Relaxed structures: In2Ga2Al3As7

In In2Ga2Al3As7, one Al atom in 9 (site 3 of 3) was replaced by Mg or Cd. All runs used one cell of 42 atoms, in which the atoms and the lattice relaxed.

In2Ga2Al3As7 (Cm), relaxed in r2SCAN:
{"group": "Cm", "cell": {"a": 7.097, "b": 4.097, "c": 23.589, "beta": 95.76}, "sites": [["Al", "2a", 0.0014, 0, 0.0044], ["Al", "2a", 0.3579, 0.5, 0.5735], ["Al", "2a", 0.4269, 0, 0.2808], ["As", "2a", 0.0364, 0, 0.1092], ["As", "2a", 0.1054, 0.5, 0.816], ["As", "2a", 0.1803, 0, 0.5408], ["As", "2a", 0.2493, 0.5, 0.2479], ["As", "2a", 0.3238, 0, 0.9716], ["As", "2a", 0.3928, 0.5, 0.6784], ["As", "2a", 0.4616, 0, 0.3849], ["Ga", "2a", 0.0707, 0.5, 0.712], ["Ga", "2a", 0.2144, 0.5, 0.1431], ["In", "2a", 0.1428, 0, 0.4283], ["In", "2a", 0.2864, 0, 0.8591]]}

In2Ga2Al3As7 (Cm), relaxed in PBEsol:
{"group": "Cm", "cell": {"a": 7.086, "b": 4.091, "c": 23.536, "beta": 95.77}, "sites": [["Al", "2a", 0.0731, 0.5, 0.7192], ["Al", "2a", 0.1421, 0, 0.4265], ["Al", "2a", 0.4987, 0.5, 0.9958], ["As", "2a", 0.0383, 0.5, 0.6149], ["As", "2a", 0.1072, 0, 0.3215], ["As", "2a", 0.1763, 0.5, 0.0285], ["As", "2a", 0.2507, 0, 0.7521], ["As", "2a", 0.3197, 0.5, 0.4593], ["As", "2a", 0.3946, 0, 0.1839], ["As", "2a", 0.4635, 0.5, 0.8908], ["Ga", "2a", 0.2856, 0, 0.857], ["Ga", "2a", 0.4294, 0, 0.288], ["In", "2a", 0.2136, 0.5, 0.1409], ["In", "2a", 0.3572, 0.5, 0.5716]]}

Mg substituting for Al (site 3 of 3) in In2Ga2Al3As7 (Cm), 1 in 9, relaxed in r2SCAN:
42
Lattice="-0.0004 7.1062 -0.0014 6.1535 3.5527 -0.0027 -2.0433 -1.1797 -23.5682" pbc="T T T"
Al 0.003 2.37 -23.462
Al 4.112 2.382 -23.464
Al 2.067 5.923 -23.464
As -0.01 2.363 -21.016
As 4.11 2.394 -21.018
As 2.077 5.916 -21.018
Ga 2.033 3.543 -20.197
Ga 0.036 7.095 -20.197
Ga 4.111 7.143 -20.198
As 1.976 3.51 -17.765
As 0.086 7.063 -17.765
As 4.108 7.203 -17.767
Al 2.058 1.188 -17.023
Al 0.006 4.742 -17.023
Mg 4.109 4.741 -17.016
As 2.054 1.185 -14.522
As 0.002 4.739 -14.522
As 4.103 4.738 -14.436
In 0.004 2.371 -13.447
In 4.106 2.37 -13.446
In 2.054 5.924 -13.446
As 0.01 2.375 -10.795
As 2.043 5.928 -10.795
As 4.103 9.465 -10.796
Al -0.002 0.004 -10.035
Al 2.057 3.556 -10.036
Al 4.104 7.102 -10.037
As 0 0.004 -7.565
As 2.055 3.555 -7.567
As 4.105 7.104 -7.568
Ga 0.003 4.741 -6.783
Ga 4.104 4.738 -6.777
Ga 2.055 8.291 -6.785
As 0.001 4.741 -4.337
As 4.1 4.736 -4.333
As 2.055 8.289 -4.339
In 0.003 2.37 -3.313
In 2.051 5.923 -3.298
In 4.103 9.474 -3.299
As 0.001 2.37 -0.688
As 4.103 2.369 -0.668
As 2.052 5.922 -0.668

Mg substituting for Al (site 3 of 3) in In2Ga2Al3As7 (Cm), 1 in 9, relaxed in PBEsol:
42
Lattice="0.0004 7.0946 -0.0014 6.1447 3.5476 -0.0028 -2.0403 -1.178 -23.505" pbc="T T T"
Al 0.002 2.366 -23.401
Al 4.105 2.379 -23.402
Al 2.065 5.913 -23.402
As -0.011 2.358 -20.954
As 4.104 2.392 -20.956
As 2.076 5.905 -20.956
Ga 2.028 3.536 -20.144
Ga 0.037 7.083 -20.144
Ga 4.105 7.133 -20.146
As 1.974 3.505 -17.713
As 0.086 7.052 -17.714
As 4.103 7.19 -17.715
Al 2.055 1.186 -16.977
Al 0.007 4.734 -16.977
Mg 4.103 4.734 -16.978
As 0.003 4.732 -14.48
As 2.052 8.278 -14.482
As 4.099 4.731 -14.402
In 0.004 2.367 -13.412
In 4.1 2.368 -13.41
In 2.053 5.914 -13.41
As 0.011 2.371 -10.77
As 2.041 5.919 -10.769
As 4.099 9.45 -10.771
Al -0.003 0.005 -10.011
Al 2.055 3.551 -10.012
Al 4.1 7.09 -10.014
As 0 0.005 -7.543
As 2.053 3.55 -7.544
As 4.101 7.093 -7.546
Ga 0.003 4.733 -6.767
Ga 4.098 4.731 -6.76
Ga 2.053 8.278 -6.769
As 0.001 4.735 -4.324
As 4.094 4.728 -4.319
As 2.053 8.276 -4.325
In 0.003 2.366 -3.305
In 2.048 5.914 -3.287
In 4.098 9.459 -3.288
As 0.002 2.366 -0.69
As 4.097 2.365 -0.666
As 2.049 5.913 -0.666

Cd substituting for Al (site 3 of 3) in In2Ga2Al3As7 (Cm), 1 in 9, relaxed in r2SCAN:
42
Lattice="0.0008 7.1116 -0.001 6.1599 3.5564 -0.0019 -2.0478 -1.1823 -23.5791" pbc="T T T"
Al -0.001 2.37 -23.485
Al 4.113 2.384 -23.486
Al 2.068 5.925 -23.486
As -0.014 2.362 -21.035
As 4.112 2.397 -21.036
As 2.079 5.918 -21.036
Ga 2.032 3.544 -20.224
Ga 0.034 7.099 -20.225
Ga 4.113 7.147 -20.226
As 1.951 3.497 -17.791
As 0.111 7.053 -17.792
As 4.111 7.237 -17.793
Al 2.058 1.187 -17.003
Al 0.004 4.744 -17.003
Cd 4.111 4.744 -17.025
As 2.056 1.186 -14.515
As 0.003 4.743 -14.515
As 4.109 4.742 -14.409
In 0.008 2.375 -13.443
In 2.051 5.931 -13.441
In 4.11 9.478 -13.442
As 0.012 2.377 -10.791
As 2.046 5.933 -10.79
As 4.109 9.472 -10.791
Al -0.003 0.004 -10.031
Al 2.06 3.56 -10.032
Al 4.109 7.107 -10.033
As -0.001 0.004 -7.563
As 2.057 3.558 -7.564
As 4.11 7.109 -7.565
Ga 0.003 4.744 -6.783
Ga 4.107 4.742 -6.775
Ga 2.058 8.297 -6.783
As 0.001 4.746 -4.337
As 4.104 4.74 -4.332
As 2.058 8.295 -4.338
In 0.002 2.372 -3.326
In 2.053 5.928 -3.308
In 4.108 9.481 -3.308
As 0.001 2.371 -0.697
As 4.107 2.371 -0.673
As 2.054 5.927 -0.673

Cd substituting for Al (site 3 of 3) in In2Ga2Al3As7 (Cm), 1 in 9, relaxed in PBEsol:
42
Lattice="0.0012 7.0975 -0.0012 6.1484 3.5498 -0.0023 -2.0428 -1.1794 -23.5126" pbc="T T T"
Al 0 2.366 -23.419
Al 4.106 2.38 -23.42
Al 2.066 5.914 -23.42
As -0.013 2.358 -20.969
As 4.105 2.393 -20.97
As 2.076 5.907 -20.97
Ga 2.03 3.538 -20.166
Ga 0.034 7.086 -20.167
Ga 4.106 7.133 -20.168
As 1.96 3.497 -17.734
As 0.1 7.046 -17.735
As 4.105 7.21 -17.736
Al 0.006 4.735 -16.958
Cd 4.104 4.735 -16.981
Al 2.056 8.283 -16.959
As 0.004 4.734 -14.472
As 2.054 8.282 -14.474
As 4.102 4.734 -14.385
In 0.006 2.369 -13.408
In 2.051 5.918 -13.406
In 4.103 9.463 -13.408
As 0.012 2.373 -10.766
As 2.043 5.922 -10.765
As 4.102 9.454 -10.766
Al -0.003 0.005 -10.007
Al 2.057 3.553 -10.009
Al 4.102 7.093 -10.01
As 0 0.005 -7.541
As 2.054 3.551 -7.542
As 4.104 7.095 -7.543
Ga 0.003 4.735 -6.767
Ga 4.1 4.733 -6.758
Ga 2.055 8.281 -6.768
As 0.002 4.737 -4.324
As 4.096 4.731 -4.318
As 2.056 8.279 -4.325
In 0.003 2.367 -3.315
In 2.049 5.916 -3.295
In 4.101 9.463 -3.296
As 0.002 2.367 -0.697
As 4.1 2.367 -0.67
As 2.051 5.916 -0.67
